Relaxed structures: Sc2GeSb2Se7

Biaxial strain was applied to Sc2GeSb2Se7 in the (0001) plane. Positive strain is tensile. Indices refer to the conventional cell of the ordered crystal (P-3m1). The atoms and the rest of the lattice relaxed, so that the only stress is the imposed one.

Sc2GeSb2Se7 (P-3m1), -1.5% biaxial strain in the (0001) plane, relaxed in rev-vdW-DF2 (VASP):
{"group": "P-3m1", "cell": {"a": 3.895, "c": 22.672}, "sites": [["Ge", "1b", 0, 0, 0.5], ["Sb", "2d", "1/3", "2/3", 0.0861], ["Sc", "2d", "1/3", "2/3", 0.3478], ["Se", "1a", 0, 0, 0], ["Se", "2c", 0, 0, 0.289], ["Se", "2d", "1/3", "2/3", 0.5741], ["Se", "2d", "1/3", "2/3", 0.8419]]}

Sc2GeSb2Se7 (P-3m1), -0.75% biaxial strain in the (0001) plane, relaxed in rev-vdW-DF2 (VASP):
{"group": "P-3m1", "cell": {"a": 3.925, "c": 22.545}, "sites": [["Ge", "1b", 0, 0, 0.5], ["Sb", "2d", "1/3", "2/3", 0.086], ["Sc", "2d", "1/3", "2/3", 0.3477], ["Se", "1a", 0, 0, 0], ["Se", "2c", 0, 0, 0.2894], ["Se", "2d", "1/3", "2/3", 0.5741], ["Se", "2d", "1/3", "2/3", 0.8421]]}

Sc2GeSb2Se7 (P-3m1), +0.75% biaxial strain in the (0001) plane, relaxed in rev-vdW-DF2 (VASP):
{"group": "P-3m1", "cell": {"a": 3.984, "c": 22.286}, "sites": [["Ge", "1b", 0, 0, 0.5], ["Sb", "2d", "1/3", "2/3", 0.0859], ["Sc", "2d", "1/3", "2/3", 0.3475], ["Se", "1a", 0, 0, 0], ["Se", "2c", 0, 0, 0.2901], ["Se", "2d", "1/3", "2/3", 0.5741], ["Se", "2d", "1/3", "2/3", 0.8425]]}

Sc2GeSb2Se7 (P-3m1), +1.5% biaxial strain in the (0001) plane, relaxed in rev-vdW-DF2 (VASP):
{"group": "P-3m1", "cell": {"a": 4.014, "c": 22.153}, "sites": [["Ge", "1b", 0, 0, 0.5], ["Sb", "2d", "1/3", "2/3", 0.0858], ["Sc", "2d", "1/3", "2/3", 0.3474], ["Se", "1a", 0, 0, 0], ["Se", "2c", 0, 0, 0.2905], ["Se", "2d", "1/3", "2/3", 0.5741], ["Se", "2d", "1/3", "2/3", 0.8427]]}

Sc2GeSb2Se7 (P-3m1), +1.5% biaxial strain in the (0001) plane, other dimensions held, relaxed in rev-vdW-DF2 (VASP):
{"group": "P-3m1", "cell": {"a": 4.014, "c": 22.416}, "sites": [["Ge", "1b", 0, 0, 0.5], ["Sb", "2d", "1/3", "2/3", 0.0852], ["Sc", "2d", "1/3", "2/3", 0.3485], ["Se", "1a", 0, 0, 0], ["Se", "2c", 0, 0, 0.2921], ["Se", "2d", "1/3", "2/3", 0.5736], ["Se", "2d", "1/3", "2/3", 0.8441]]}
